Relaxed structures: Mg2ZnCdPt2O8

A uniaxial stress strained Mg2ZnCdPt2O8 along [010]. Positive strain is tensile. Indices refer to the conventional cell of the ordered crystal (Imm2). The atoms and the rest of the lattice relaxed, so that the only stress is the imposed one.

Mg2ZnCdPt2O8 (Imm2), -1% uniaxial strain along [010], relaxed in r2SCAN:
{"group": "Imm2", "cell": {"a": 6.022, "b": 6.165, "c": 8.719}, "sites": [["Cd", "2a", 0, 0, 0.6444], ["Mg", "4c", 0.2478, 0, 0.2493], ["O", "4c", 0.2156, 0.5, 0.9895], ["O", "4c", 0.2247, 0, 0.0043], ["O", "4d", 0, 0.2301, 0.2362], ["O", "4d", 0, 0.2853, 0.7721], ["Pt", "4d", 0, 0.2507, 0.0003], ["Zn", "2b", 0, 0.5, 0.352]]}

Mg2ZnCdPt2O8 (Imm2), -1% uniaxial strain along [010], relaxed in PBEsol:
{"group": "Imm2", "cell": {"a": 6.009, "b": 6.163, "c": 8.713}, "sites": [["Cd", "2a", 0, 0, 0.6459], ["Mg", "4c", 0.2477, 0, 0.2493], ["O", "4c", 0.2153, 0.5, 0.9904], ["O", "4c", 0.2238, 0, 0.0037], ["O", "4d", 0, 0.2301, 0.2356], ["O", "4d", 0, 0.2851, 0.7726], ["Pt", "4d", 0, 0.2506, 0.0005], ["Zn", "2b", 0, 0.5, 0.35]]}

Mg2ZnCdPt2O8 (Imm2), -0.5% uniaxial strain along [010], relaxed in r2SCAN:
{"group": "Imm2", "cell": {"a": 6.02, "b": 6.197, "c": 8.691}, "sites": [["Cd", "2a", 0, 0, 0.6454], ["Mg", "4c", 0.2478, 0, 0.2493], ["O", "4c", 0.2148, 0.5, 0.9901], ["O", "4c", 0.2237, 0, 0.0037], ["O", "4d", 0, 0.2298, 0.2368], ["O", "4d", 0, 0.286, 0.7713], ["Pt", "4d", 0, 0.2508, 0.0003], ["Zn", "2b", 0, 0.5, 0.3516]]}

Mg2ZnCdPt2O8 (Imm2), -0.5% uniaxial strain along [010], relaxed in PBEsol:
{"group": "Imm2", "cell": {"a": 6.006, "b": 6.194, "c": 8.687}, "sites": [["Cd", "2a", 0, 0, 0.6469], ["Mg", "4c", 0.2477, 0, 0.2492], ["O", "4c", 0.2145, 0.5, 0.991], ["O", "4c", 0.2228, 0, 0.0031], ["O", "4d", 0, 0.2298, 0.2362], ["O", "4d", 0, 0.2857, 0.7718], ["Pt", "4d", 0, 0.2507, 0.0004], ["Zn", "2b", 0, 0.5, 0.3495]]}

Mg2ZnCdPt2O8 (Imm2), +0.5% uniaxial strain along [010], relaxed in r2SCAN:
{"group": "Imm2", "cell": {"a": 6.015, "b": 6.259, "c": 8.635}, "sites": [["Cd", "2b", 0, 0.5, 0.6474], ["Mg", "4c", 0.2477, 0.5, 0.2492], ["O", "4c", 0.2132, 0, 0.9914], ["O", "4c", 0.2217, 0.5, 0.0024], ["O", "4d", 0, 0.2128, 0.7697], ["O", "4d", 0, 0.2708, 0.2382], ["Pt", "4d", 0, 0.2489, 0.0002], ["Zn", "2a", 0, 0, 0.3507]]}

Mg2ZnCdPt2O8 (Imm2), +0.5% uniaxial strain along [010], relaxed in PBEsol:
{"group": "Imm2", "cell": {"a": 6.001, "b": 6.257, "c": 8.631}, "sites": [["Cd", "2b", 0, 0.5, 0.6489], ["Mg", "4c", 0.2476, 0.5, 0.2491], ["O", "4c", 0.2129, 0, 0.9923], ["O", "4c", 0.2208, 0.5, 0.0019], ["O", "4d", 0, 0.2132, 0.7702], ["O", "4d", 0, 0.2707, 0.2375], ["Pt", "4d", 0, 0.2491, 0.0004], ["Zn", "2a", 0, 0, 0.3485]]}

Mg2ZnCdPt2O8 (Imm2), +1% uniaxial strain along [010], relaxed in r2SCAN:
{"group": "Imm2", "cell": {"a": 6.012, "b": 6.29, "c": 8.607}, "sites": [["Cd", "2b", 0, 0.5, 0.6485], ["Mg", "4c", 0.2477, 0.5, 0.2491], ["O", "4c", 0.2125, 0, 0.992], ["O", "4c", 0.2208, 0.5, 0.0018], ["O", "4d", 0, 0.2122, 0.7689], ["O", "4d", 0, 0.2711, 0.2388], ["Pt", "4d", 0, 0.2488, 0.0002], ["Zn", "2a", 0, 0, 0.3503]]}

Mg2ZnCdPt2O8 (Imm2), +1% uniaxial strain along [010], relaxed in PBEsol:
{"group": "Imm2", "cell": {"a": 5.998, "b": 6.288, "c": 8.603}, "sites": [["Cd", "2b", 0, 0.5, 0.6499], ["Mg", "4c", 0.2476, 0.5, 0.249], ["O", "4c", 0.2121, 0, 0.9928], ["O", "4c", 0.2198, 0.5, 0.0012], ["O", "4d", 0, 0.2126, 0.7694], ["O", "4d", 0, 0.271, 0.2381], ["Pt", "4d", 0, 0.249, 0.0003], ["Zn", "2a", 0, 0, 0.348]]}

Mg2ZnCdPt2O8 (Imm2), +1% uniaxial strain along [010], other dimensions held, relaxed in r2SCAN:
{"group": "Imm2", "cell": {"a": 6.017, "b": 6.29, "c": 8.664}, "sites": [["Cd", "2b", 0, 0.5, 0.6485], ["Mg", "4c", 0.2478, 0.5, 0.2492], ["O", "4c", 0.2129, 0, 0.9916], ["O", "4c", 0.2211, 0.5, 0.0022], ["O", "4d", 0, 0.2128, 0.7701], ["O", "4d", 0, 0.2707, 0.2376], ["Pt", "4d", 0, 0.2489, 0.0002], ["Zn", "2a", 0, 0, 0.3496]]}

Mg2ZnCdPt2O8 (Imm2), +1% uniaxial strain along [010], other dimensions held, relaxed in PBEsol:
{"group": "Imm2", "cell": {"a": 6.004, "b": 6.288, "c": 8.657}, "sites": [["Cd", "2b", 0, 0.5, 0.65], ["Mg", "4c", 0.2477, 0.5, 0.2492], ["O", "4c", 0.2125, 0, 0.9926], ["O", "4c", 0.22, 0.5, 0.0017], ["O", "4d", 0, 0.2132, 0.7706], ["O", "4d", 0, 0.2707, 0.237], ["Pt", "4d", 0, 0.249, 0.0003], ["Zn", "2a", 0, 0, 0.3473]]}
